Computed properties of RbKZrF6 (P3m1)

This crystal was modelled from RbKTiF6 (P3m1; itself made from K2TiF6 by substitution) by replacing Ti by Zr.

How was it computed?
Structure relaxed by PBE in the program GPAW. Also run on that structure: G0W0@PBEsol (VASP). Relaxed separately: the machine-learned potential SevenNet-l3i5 and LDA (VASP).

Computing times, on virtual CPUs of a shared server
Method | k-points | One run
PBE (GPAW) | 5×5×5 | 2.1 min on 2 CPUs
LDA (VASP) | 5×5×5 | not given
MS2 (VASP) | 5×5×5 | not given
G0W0@PBEsol (VASP) | 2×2×2 | not given
SevenNet-l3i5 | n/a | under 1 s on 1 CPU
One run is the wall time to compute the 9-atom cell from scratch, at fixed geometry with those k-points, plus any analysis of its bands, orbitals and charges, which differs between methods.

The G0W0@PBEsol gap is rough, as its k-mesh is coarse.

Where are the atoms?
The crystal is trigonal, P3m1 (No. 156), with a = 6.156 Å, c = 4.869 Å. Its sites are F 3d (0.3169, 0.1584, 0.767), 3d (0.1580, 0.3159, 0.225); K 1c (2/3, 1/3, 0.337); Zr 1a (0, 0, 0.996); Rb 1b (1/3, 2/3, 0.693). Zr has 6 F at 2.02 to 2.03 Å.

What is known of its stability?
At 0 K, PBE finds it unstable, with imaginary vibration at the zone centre (down to 50i cm⁻¹).

What does the calculation predict?
Property | PBE | G0W0@PBEsol | SevenNet-l3i5 | LDA
Band gap (eV) | 6.95 | 10.83 | n/a | 6.83
Formation energy (eV/atom) | −3.413 | n/a | −3.420 | −3.616
Volume per atom (Å³) | 17.76 | n/a | 17.93 | 15.04
Bulk modulus (GPa) | 21 | n/a | 21 | n/a
Harmonic-mean electron mass (m_e) | 2.868 | n/a | n/a | 2.829
Shear modulus (GPa) | 10 | n/a | 9 | n/a
Debye temperature from elasticity (K) | 216 | n/a | 212 | n/a
Highest TO phonon at Γ (cm⁻¹) | 555 | n/a | 554 | n/a

In PBE the gap is nearly direct; the valence edge is mainly F p; the conduction edge is mainly Zr d. In VASP, PBE gives a harmonic-mean electron mass of 3.528 m_e.